Crystal record: HgGa2SeTe3 (P1)

This crystal was derived from HgAl2SeTe3 (P1) by replacing Al by Ga.

Our DFT code relaxed the cell in HSE06, with our DFT code's soft PAW datasets, plane waves to 420 eV, Gaussian smearing of 0.02 eV, and energies, forces and stresses corrected to twice the k-points along each axis by r2SCAN's change. A copy was also relaxed with r2SCAN (our DFT code) and the machine-learned potential PET-OMat-S.

Computing times, on virtual CPUs of a shared AMD EPYC server
Method | k-points | One run
HSE06 (our DFT code) | 3×3×3 | 96 s on 1 CPU
r2SCAN (our DFT code) | 5×5×5 | 2.6 min on 1 CPU
r2SCAN+rVV10 (VASP) | 5×5×5 | not given
B1WC (VASP) | 3×3×3 | not given
PET-OMat-S | n/a | under 1 s on 1 CPU
One run is the wall time to compute the 7-atom cell from scratch, at fixed geometry with those k-points, plus any analysis of its bands, orbitals and charges, which differs between methods. Semilocal runs correct the energies, forces and stresses of HSE06 (our DFT code) for a coarse k-mesh, and a single run's time leaves them out.

Spin-orbit coupling is left out of the properties listed below, though the crystal holds Hg and Te. The HSE06 k-mesh is coarse, which can put its gap about 0.05 eV off.

The crystal is triclinic (P1). Its primitive cell in fractional coordinates:
a, b, c = 6.103, 6.146, 7.198 Å; α, β, γ = 115.08°, 113.51°, 91.3°
Ga 0.2581 0.7344 0.4936
Ga 0.4938 0.4935 0.0112
Se 0.3943 0.396 0.2674
Te 0.1173 0.5813 0.7284
Te 0.6127 0.1376 0.7272
Te 0.8705 0.8783 0.2874
Hg 0.9994 0.0012 0.0015

At 0 K, HSE06 finds no imaginary vibration at the zone centre.

Band gap (eV): HSE06 gives 1.50, r2SCAN gives 1.12
Formation energy (eV/atom): HSE06 gives −0.456, r2SCAN gives −0.424, PET-OMat-S gives −0.348
Volume per atom (Å³): HSE06 gives 31.16, r2SCAN gives 31.12, PET-OMat-S gives 32.20
Bulk modulus (GPa): PET-OMat-S gives 27
Harmonic-mean hole mass (m_e): r2SCAN gives 0.25
Shear modulus (GPa): PET-OMat-S gives 16

In HSE06 the gap is direct. optPBE-vdW typically makes a semiconductor's gap 1.0 eV too narrow. OptPBE-vdW in the program VASP disagrees on the band gap, giving 0.59 eV. LDA in the program GPAW disagrees on the band gap, giving 0.62 eV.